Relaxed structures: ZnS

The amount of Sb in ZnS was varied, by putting it in place of one Zn atom (site 2 of 2) in cells of 32 and 8 atoms. In each cell the atoms and the lattice relaxed.

Sb substituting for Zn (site 2 of 2) in ZnS (P63mc), 6.25% Sb, spin-polarized, relaxed in r2SCAN (VASP):
{"group": "P3m1", "cell": {"a": 7.649, "c": 12.747}, "sites": [["S", "1a", 0, 0, 0.1821], ["S", "1a", 0, 0, 0.7374], ["S", "1b", "1/3", "2/3", 0.9355], ["S", "1c", "2/3", "1/3", 0.434], ["S", "3d", 0, 0.5, 0.6836], ["S", "3d", 0.1775, 0.3549, 0.4244], ["S", "3d", 0.3394, 0.1697, 0.941], ["S", "3d", 0.501, 0.002, 0.1834], ["Sb", "1a", 0, 0, 0.531], ["Zn", "1a", 0, 0, 0.9957], ["Zn", "1b", "1/3", "2/3", 0.7504], ["Zn", "1c", "2/3", "1/3", 0.2476], ["Zn", "3d", 0.0005, 0.5002, 0.0013], ["Zn", "3d", 0.1678, 0.3356, 0.2419], ["Zn", "3d", 0.3483, 0.1741, 0.7568], ["Zn", "3d", 0.5003, 0.0006, 0.4963]]}

Sb substituting for Zn (site 2 of 2) in ZnS (P63mc), 6.25% Sb, spin-polarized, relaxed in PBEsol (VASP):
{"group": "P3m1", "cell": {"a": 7.609, "c": 12.668}, "sites": [["S", "1a", 0, 0, 0.1818], ["S", "1a", 0, 0, 0.7372], ["S", "1b", "1/3", "2/3", 0.9356], ["S", "1c", "2/3", "1/3", 0.4342], ["S", "3d", 0.0002, 0.5001, 0.6837], ["S", "3d", 0.1776, 0.3552, 0.425], ["S", "3d", 0.3393, 0.1697, 0.9407], ["S", "3d", 0.501, 0.0021, 0.1837], ["Sb", "1a", 0, 0, 0.5291], ["Zn", "1a", 0, 0, 0.9948], ["Zn", "1b", "1/3", "2/3", 0.7504], ["Zn", "1c", "2/3", "1/3", 0.2478], ["Zn", "3d", 0.0007, 0.5004, 0.0011], ["Zn", "3d", 0.1676, 0.3352, 0.2419], ["Zn", "3d", 0.3484, 0.1742, 0.7563], ["Zn", "3d", 0.5008, 0.0016, 0.4973]]}

Sb substituting for Zn (site 2 of 2) in ZnS (P63mc), 6.25% Sb, spin-polarized, relaxed in LDA (SIESTA):
{"group": "P3m1", "cell": {"a": 7.577, "c": 12.621}, "sites": [["S", "1a", 0, 0, 0.1794], ["S", "1a", 0, 0, 0.7446], ["S", "1b", "1/3", "2/3", 0.9359], ["S", "1c", "2/3", "1/3", 0.4342], ["S", "3d", 0.0011, 0.5006, 0.6828], ["S", "3d", 0.176, 0.3521, 0.4248], ["S", "3d", 0.341, 0.1705, 0.9405], ["S", "3d", 0.501, 0.002, 0.1839], ["Sb", "1a", 0, 0, 0.535], ["Zn", "1a", 0, 0, 0.9917], ["Zn", "1b", "1/3", "2/3", 0.7509], ["Zn", "1c", "2/3", "1/3", 0.2482], ["Zn", "3d", 0.0006, 0.5003, 0.0014], ["Zn", "3d", 0.167, 0.334, 0.2416], ["Zn", "3d", 0.35, 0.175, 0.7556], ["Zn", "3d", 0.5001, 0.0002, 0.496]]}

Sb substituting for Zn (site 2 of 2) in ZnS (P63mc), 25% Sb, relaxed in r2SCAN (VASP):
8
Lattice="0 3.2545 1.879 0 -3.2545 1.879 14.0182 0 0" pbc="T T T"
Zn 0.03 0 0
S 2.381 0 0
Sb 7.223 0 0
S 10.095 0 0
Zn 3.163 -1.085 1.879
S 5.51 -1.085 1.879
Zn 10.903 1.085 1.879
S 13.264 1.085 1.879

Sb substituting for Zn (site 2 of 2) in ZnS (P63mc), 25% Sb, relaxed in PBEsol (VASP):
8
Lattice="0 3.2321 1.8661 0 -3.2321 1.8661 13.937 0 0" pbc="T T T"
Zn 0.031 0 0
S 2.364 0 0
Sb 7.194 0 0
S 10.021 0 0
Zn 3.154 -1.077 1.866
S 5.482 -1.077 1.866
Zn 10.839 1.077 1.866
S 13.179 1.077 1.866

Sb substituting for Zn (site 2 of 2) in ZnS (P63mc), 25% Sb, relaxed in rSCAN (GPAW):
8
Lattice="0 3.2511 1.877 0 -3.2511 1.877 13.9962 0 0" pbc="T T T"
Zn 0.027 0 0
S 2.375 0 0
Sb 7.21 0 0
S 10.087 0 0
Zn 3.154 -1.084 1.877
S 5.496 -1.084 1.877
Zn 10.891 1.084 1.877
S 13.245 1.084 1.877

Sb substituting for Zn (site 2 of 2) in ZnS (P63mc), 25% Sb, relaxed in LDA (SIESTA):
8
Lattice="0 3.2255 1.8622 0 -3.2255 1.8622 13.928 0 0" pbc="T T T"
Zn 0.028 0 0
S 2.352 0 0
Sb 7.202 0 0
S 10.018 0 0
Zn 3.142 -1.075 1.862
S 5.472 -1.075 1.862
Zn 10.844 1.075 1.862
S 13.172 1.075 1.862
